Trigonal MgZnBiI from first principles

This crystal was modelled from MgZnAsI (P3m1; itself made from ZnSe by substitution) by replacing As by Bi.

How was it computed?
Structure relaxed by PBEsol in the program VASP. Also run on that structure: the hybrid r2SCANh (VASP). Relaxed separately: the machine-learned potential SevenNet-0 and PBE+D3 (GPAW).

Computing times, on virtual CPUs of a shared server
Method | k-points | One run
PBEsol (VASP) | 8×8×4 | not given
PBE+D3 (GPAW) | 8×8×4 | 62 s on 2 CPUs
r2SCAN+D3(BJ) (GPAW) | 8×8×4 | 1.7 min on 4 CPUs
r2SCANh (VASP) | 4×4×2 | not given
SevenNet-0 | n/a | under 1 s on 1 CPU
One run is the wall time to compute the 4-atom cell from scratch, at fixed geometry with those k-points, plus any analysis of its bands, orbitals and charges, which differs between methods.

A machine-learned potential finds that this structure, once disturbed, distorts and gains at least 25 meV per atom. Spin-orbit coupling is left out of the properties listed below, though the crystal holds Bi and I. The formation energy's elemental references include the I2 molecule.

Where are the atoms?
data_MgZnBiI
_symmetry_space_group_name_H-M 'P3m1'
_symmetry_Int_Tables_number 156
_cell_length_a 4.805
_cell_length_b 4.805
_cell_length_c 7.095
_cell_angle_alpha 90
_cell_angle_beta 90
_cell_angle_gamma 120
loop_
_atom_site_label
_atom_site_fract_x
_atom_site_fract_y
_atom_site_fract_z
Mg1 0.3333 0.6667 0.9362
Zn1 0.6667 0.3333 0.5412
Bi1 0.6667 0.3333 0.9046
I1 0.3333 0.6667 0.368

What does the calculation predict?
Property | PBEsol | r2SCANh | SevenNet-0 | PBE+D3
Band gap (eV) | 0.00 | 0.36 | n/a | 0.00
Formation energy (eV/atom) | −0.162 | n/a | −0.267 | −0.208
Volume per atom (Å³) | 35.47 | n/a | 36.03 | 35.80
Bulk modulus (GPa) | n/a | n/a | 29 | n/a
Highest TO phonon at Γ (cm⁻¹) | 268 | n/a | 218 | n/a

It has no band gap in PBEsol.

What is known of its stability?
At 0 K, PBEsol finds a vibration that is very soft or unstable.